Relaxed structures: Cu7BiO12

One point defect at a time was put into Cu7BiO12: O vacancy; Cu vacancy (4-fold site). The perfect cell has 40 atoms. Its lattice was held, and the atoms relaxed.

Cu7BiO12 (Im-3), relaxed in r2SCAN:
{"group": "Im-3", "cell": {"a": 7.269}, "sites": [["Bi", "2a", 0, 0, 0], ["Cu", "6b", 0, 0, 0.5], ["Cu", "8c", 0.25, 0.25, 0.25], ["O", "24g", 0, 0.1726, 0.3119]]}

Cu7BiO12 (Im-3), relaxed in PBEsol:
{"group": "Im-3", "cell": {"a": 7.26}, "sites": [["Bi", "2a", 0, 0, 0], ["Cu", "6b", 0, 0, 0.5], ["Cu", "8c", 0.25, 0.25, 0.25], ["O", "24g", 0, 0.1724, 0.3116]]}

A neutral O vacancy in Cu7BiO12 (Im-3), 40-atom cell, relaxed in r2SCAN:
39
Lattice="0 0 -7.2694 0 7.2694 0 7.2694 0 0" pbc="T T T"
O 7.199 2.266 -6.032
O 7.239 5.019 -6.017
O 4.87 3.548 -5.94
O 2.36 3.623 -5.895
Cu 5.458 5.475 -5.472
Cu 1.806 1.826 -5.441
Cu 5.461 1.808 -5.433
Cu 1.804 5.43 -5.441
O 1.258 0.004 -5.011
O 6.015 0.062 -5
O 3.698 1.301 -4.945
O 3.659 5.859 -4.89
Cu 0.002 0.05 -3.635
O 1.384 2.384 -3.635
O 5.964 2.445 -3.635
Cu 0.025 3.665 -3.635
Bi 3.676 3.691 -3.635
O 1.404 4.897 -3.635
O 5.913 4.921 -3.635
Cu 3.695 7.23 -3.635
O 3.659 5.859 -2.379
O 1.258 0.004 -2.258
O 6.015 0.062 -2.269
O 3.698 1.301 -2.324
Cu 1.806 1.826 -1.828
Cu 5.461 1.808 -1.837
Cu 1.804 5.43 -1.828
Cu 5.458 5.475 -1.797
O 2.36 3.623 -1.375
O 4.87 3.548 -1.329
O 7.239 5.019 -1.253
O 7.199 2.266 -1.237
Cu 3.56 0.001 0
O 2.241 1.261 0
Cu 3.602 3.591 0
Cu 7.196 3.64 0
O 2.187 5.997 0
O 5.025 6.169 0
Bi 0.123 7.209 0

A neutral O vacancy in Cu7BiO12 (Im-3), 40-atom cell, relaxed in PBEsol:
39
Lattice="0 0 -7.2604 0 7.2604 0 7.2604 0 0" pbc="T T T"
O 7.196 2.251 -6.028
O 7.237 5.009 -6.011
O 2.369 3.619 -5.883
O 4.872 3.56 -5.927
Cu 5.45 5.464 -5.464
Cu 1.802 1.822 -5.436
Cu 5.451 1.809 -5.419
Cu 1.803 5.428 -5.44
O 1.248 0.004 -5.006
O 6.002 0.048 -4.998
O 3.682 1.304 -4.936
O 3.647 5.852 -4.883
Cu 7.254 0.039 -3.63
O 1.394 2.389 -3.63
O 5.96 2.428 -3.63
Cu 0.028 3.658 -3.63
Bi 3.648 3.681 -3.63
O 1.407 4.888 -3.63
O 5.908 4.909 -3.63
Cu 3.679 7.222 -3.63
O 3.647 5.852 -2.378
O 1.248 0.004 -2.254
O 6.002 0.048 -2.262
O 3.682 1.304 -2.324
Cu 1.802 1.822 -1.824
Cu 5.451 1.809 -1.842
Cu 1.803 5.428 -1.82
Cu 5.45 5.464 -1.796
O 2.369 3.619 -1.378
O 4.872 3.56 -1.333
O 7.196 2.251 -1.232
O 7.237 5.009 -1.249
Cu 3.565 0.009 0
O 2.245 1.262 0
Cu 3.607 3.594 0
Cu 7.191 3.632 0
O 2.192 5.995 0
O 5.036 6.185 0
Bi 0.105 7.209 0

A neutral Cu vacancy (4-fold site) in Cu7BiO12 (Im-3), 40-atom cell, relaxed in r2SCAN:
{"group": "Pmmm", "cell": {"a": 7.269, "b": 7.269, "c": 7.269}, "sites": [["Bi", "1a", 0, 0, 0], ["Bi", "1h", 0.5, 0.5, 0.5], ["Cu", "8A", 0.2507, 0.2453, 0.2493], ["Cu", "1c", 0, 0, 0.5], ["Cu", "1d", 0.5, 0, 0.5], ["Cu", "1e", 0, 0.5, 0], ["Cu", "1f", 0.5, 0.5, 0], ["Cu", "1g", 0, 0.5, 0.5], ["O", "4u", 0, 0.1762, 0.3153], ["O", "4v", 0.5, 0.3269, 0.1907], ["O", "4w", 0.2847, 0, 0.1707], ["O", "4x", 0.1902, 0.5, 0.327], ["O", "4y", 0.1726, 0.3119, 0], ["O", "4z", 0.3273, 0.1854, 0.5]]}

A neutral Cu vacancy (4-fold site) in Cu7BiO12 (Im-3), 40-atom cell, relaxed in PBEsol:
{"group": "Pmmm", "cell": {"a": 7.26, "b": 7.26, "c": 7.26}, "sites": [["Bi", "1a", 0, 0, 0], ["Bi", "1h", 0.5, 0.5, 0.5], ["Cu", "8A", 0.2509, 0.2453, 0.2491], ["Cu", "1c", 0, 0, 0.5], ["Cu", "1d", 0.5, 0, 0.5], ["Cu", "1e", 0, 0.5, 0], ["Cu", "1f", 0.5, 0.5, 0], ["Cu", "1g", 0, 0.5, 0.5], ["O", "4u", 0, 0.1757, 0.3145], ["O", "4v", 0.5, 0.328, 0.1914], ["O", "4w", 0.2819, 0, 0.1662], ["O", "4x", 0.1903, 0.5, 0.3271], ["O", "4y", 0.1715, 0.3106, 0], ["O", "4z", 0.3279, 0.1856, 0.5]]}
